Relaxed structures: Zr2Ti5N7

The amount of Pb in Zr2Ti5N7 was varied, by putting it in place of one Ti atom (site 3 of 3) in cells of 42 and 14 atoms. In each cell the atoms and the lattice relaxed.

Zr2Ti5N7 (R-3m), relaxed in r2SCAN:
{"group": "R-3m", "cell": {"a": 3.069, "c": 52.619}, "sites": [["N", "3b", 0, 0, 0.5], ["N", "6c", 0, 0, 0.0683], ["N", "6c", 0, 0, 0.2121], ["N", "6c", 0, 0, 0.3562], ["Ti", "3a", 0, 0, 0], ["Ti", "6c", 0, 0, 0.1438], ["Ti", "6c", 0, 0, 0.2876], ["Zr", "6c", 0, 0, 0.4281]]}

Zr2Ti5N7 (R-3m), relaxed in PBEsol:
{"group": "R-3m", "cell": {"a": 3.047, "c": 52.261}, "sites": [["N", "3b", 0, 0, 0.5], ["N", "6c", 0, 0, 0.0682], ["N", "6c", 0, 0, 0.2121], ["N", "6c", 0, 0, 0.3561], ["Ti", "3a", 0, 0, 0], ["Ti", "6c", 0, 0, 0.1438], ["Ti", "6c", 0, 0, 0.2876], ["Zr", "6c", 0, 0, 0.4281]]}

Zr2Ti5N7 (R-3m), relaxed in HSE06:
{"group": "R-3m", "cell": {"a": 3.046, "c": 52.424}, "sites": [["N", "3b", 0, 0, 0.5], ["N", "6c", 0, 0, 0.0682], ["N", "6c", 0, 0, 0.212], ["N", "6c", 0, 0, 0.3562], ["Ti", "3a", 0, 0, 0], ["Ti", "6c", 0, 0, 0.1438], ["Ti", "6c", 0, 0, 0.2876], ["Zr", "6c", 0, 0, 0.4281]]}

Zr2Ti5N7 (R-3m), relaxed in HISS:
{"group": "R-3m", "cell": {"a": 3.038, "c": 52.282}, "sites": [["N", "3b", 0, 0, 0.5], ["N", "6c", 0, 0, 0.0681], ["N", "6c", 0, 0, 0.212], ["N", "6c", 0, 0, 0.3562], ["Ti", "3a", 0, 0, 0], ["Ti", "6c", 0, 0, 0.1438], ["Ti", "6c", 0, 0, 0.2876], ["Zr", "6c", 0, 0, 0.4281]]}

Pb substituting for Ti (site 3 of 3) in Zr2Ti5N7 (R-3m), 6.67% Pb, relaxed in r2SCAN:
{"group": "C2/m", "cell": {"a": 5.393, "b": 9.339, "c": 17.762, "beta": 95.81}, "sites": [["N", "2d", 0, 0.5, 0.5], ["N", "4h", 0, 0.1667, 0.5], ["N", "4i", 0.07, 0, 0.2102], ["N", "4i", 0.1082, 0.5, 0.9255], ["N", "4i", 0.211, 0, 0.6348], ["N", "8j", 0.07, 0.3335, 0.21], ["N", "8j", 0.1592, 0.1834, 0.9255], ["N", "8j", 0.2119, 0.3336, 0.6348], ["Pb", "2a", 0, 0, 0], ["Ti", "4g", 0, 0.3334, 0], ["Ti", "4i", 0.1446, 0, 0.4338], ["Ti", "4i", 0.2113, 0.5, 0.1457], ["Ti", "8j", 0.1447, 0.3332, 0.4339], ["Ti", "8j", 0.2174, 0.1683, 0.1458], ["Zr", "4i", 0.0698, 0.5, 0.7129], ["Zr", "8j", 0.0717, 0.1672, 0.7131]]}

Pb substituting for Ti (site 3 of 3) in Zr2Ti5N7 (R-3m), 6.67% Pb, relaxed in PBEsol:
{"group": "C2/m", "cell": {"a": 5.343, "b": 9.253, "c": 17.68, "beta": 95.84}, "sites": [["N", "2d", 0, 0.5, 0.5], ["N", "4h", 0, 0.1668, 0.5], ["N", "4i", 0.0694, 0, 0.2107], ["N", "4i", 0.1144, 0.5, 0.9246], ["N", "4i", 0.2115, 0, 0.6342], ["N", "8j", 0.0694, 0.3334, 0.2099], ["N", "8j", 0.1555, 0.18, 0.9244], ["N", "8j", 0.2118, 0.3335, 0.6344], ["Pb", "2a", 0, 0, 0], ["Ti", "4g", 0, 0.3334, 0], ["Ti", "4i", 0.1451, 0, 0.4338], ["Ti", "4i", 0.2158, 0.5, 0.1453], ["Ti", "8j", 0.144, 0.3333, 0.4335], ["Ti", "8j", 0.2132, 0.1665, 0.1455], ["Zr", "4i", 0.0708, 0.5, 0.7127], ["Zr", "8j", 0.0714, 0.1668, 0.7125]]}

Pb substituting for Ti (site 3 of 3) in Zr2Ti5N7 (R-3m), 6.67% Pb, relaxed in HSE06:
{"group": "C2/m", "cell": {"a": 5.388, "b": 9.3, "c": 17.641, "beta": 95.71}, "sites": [["N", "2d", 0, 0.5, 0.5], ["N", "4h", 0, 0.1661, 0.5], ["N", "4i", 0.0756, 0, 0.2085], ["N", "4i", 0.1004, 0.5, 0.9269], ["N", "4i", 0.2058, 0, 0.6351], ["N", "8j", 0.0739, 0.3352, 0.2098], ["N", "8j", 0.166, 0.1881, 0.928], ["N", "8j", 0.2118, 0.3325, 0.6348], ["Pb", "2a", 0, 0, 0], ["Ti", "4g", 0, 0.3344, 0], ["Ti", "4i", 0.1318, 0, 0.4336], ["Ti", "4i", 0.2069, 0.5, 0.1473], ["Ti", "8j", 0.1524, 0.3266, 0.4346], ["Ti", "8j", 0.2331, 0.1677, 0.1471], ["Zr", "4i", 0.0634, 0.5, 0.71], ["Zr", "8j", 0.0708, 0.1689, 0.716]]}

Pb substituting for Ti (site 3 of 3) in Zr2Ti5N7 (R-3m), 6.67% Pb, relaxed in HISS:
{"group": "C2/m", "cell": {"a": 5.383, "b": 9.301, "c": 17.579, "beta": 95.92}, "sites": [["N", "2d", 0, 0.5, 0.5], ["N", "4h", 0, 0.1664, 0.5], ["N", "4i", 0.0728, 0, 0.2083], ["N", "4i", 0.0954, 0.5, 0.9284], ["N", "4i", 0.2062, 0, 0.6353], ["N", "8j", 0.0709, 0.335, 0.2102], ["N", "8j", 0.1674, 0.1903, 0.9285], ["N", "8j", 0.2135, 0.332, 0.6351], ["Pb", "2a", 0, 0, 0], ["Ti", "4g", 0, 0.3334, 0], ["Ti", "4i", 0.1273, 0, 0.4341], ["Ti", "4i", 0.2016, 0.5, 0.1474], ["Ti", "8j", 0.1532, 0.3248, 0.4351], ["Ti", "8j", 0.2264, 0.1724, 0.1477], ["Zr", "4i", 0.0618, 0.5, 0.7113], ["Zr", "8j", 0.0737, 0.1706, 0.7162]]}

Pb substituting for Ti (site 3 of 3) in Zr2Ti5N7 (R-3m), 20% Pb, relaxed in r2SCAN:
14
Lattice="1.5594 2.701 0 -1.5569 2.6995 -0.1251 0.7757 -2.2485 19.7201" pbc="T T T"
Pb 0.711 1.261 0.012
N 0.611 1.319 2.561
Ti 0.579 3.138 3.348
N -1.035 2.269 4.676
Zr 0.469 1.401 6.101
N 0.416 3.232 7.399
Ti 0.368 -0.341 8.649
N 0.32 1.487 9.809
Ti 0.272 3.315 10.97
N 0.224 -0.258 12.22
Zr 0.171 1.573 13.517
N 1.675 0.705 14.943
Ti 0.061 -0.164 16.271
N 0.028 1.655 17.058

Pb substituting for Ti (site 3 of 3) in Zr2Ti5N7 (R-3m), 20% Pb, relaxed in PBEsol:
14
Lattice="1.5485 2.682 0 -1.546 2.6806 -0.1239 0.7697 -2.2324 19.5419" pbc="T T T"
Pb 0.706 1.252 0.012
N 0.606 1.31 2.514
Ti 0.573 3.117 3.318
N -1.028 2.254 4.616
Zr 0.465 1.392 6.04
N 0.412 3.21 7.335
Ti 0.364 -0.338 8.57
N 0.317 1.477 9.721
Ti 0.27 3.292 10.872
N 0.223 -0.257 12.106
Zr 0.17 1.562 13.401
N 1.663 0.7 14.826
Ti 0.062 -0.164 16.123
N 0.029 1.643 16.927

Pb substituting for Ti (site 3 of 3) in Zr2Ti5N7 (R-3m), 20% Pb, relaxed in HSE06:
14
Lattice="1.5503 2.6851 0 -1.5478 2.6837 -0.1232 0.7606 -2.2292 19.6889" pbc="T T T"
Pb 0.706 1.254 0.012
N 0.599 1.316 2.579
Ti 0.567 3.125 3.355
N -1.036 2.26 4.679
Zr 0.459 1.397 6.107
N 0.407 3.217 7.399
Ti 0.359 -0.336 8.634
N 0.313 1.481 9.795
Ti 0.266 3.298 10.956
N 0.219 -0.254 12.19
Zr 0.167 1.566 13.482
N 1.662 0.702 14.91
Ti 0.058 -0.162 16.235
N 0.026 1.647 17.01

Pb substituting for Ti (site 3 of 3) in Zr2Ti5N7 (R-3m), 20% Pb, relaxed in HISS:
14
Lattice="1.5456 2.6771 0 -1.5431 2.6756 -0.1229 0.7577 -2.2222 19.6486" pbc="T T T"
Pb 0.704 1.25 0.012
N 0.597 1.312 2.579
Ti 0.566 3.115 3.344
N -1.033 2.254 4.669
Zr 0.457 1.393 6.096
N 0.405 3.208 7.387
Ti 0.358 -0.335 8.612
N 0.312 1.477 9.775
Ti 0.265 3.289 10.937
N 0.218 -0.254 12.162
Zr 0.166 1.561 13.453
N 1.656 0.701 14.88
Ti 0.057 -0.161 16.205
N 0.026 1.642 16.97
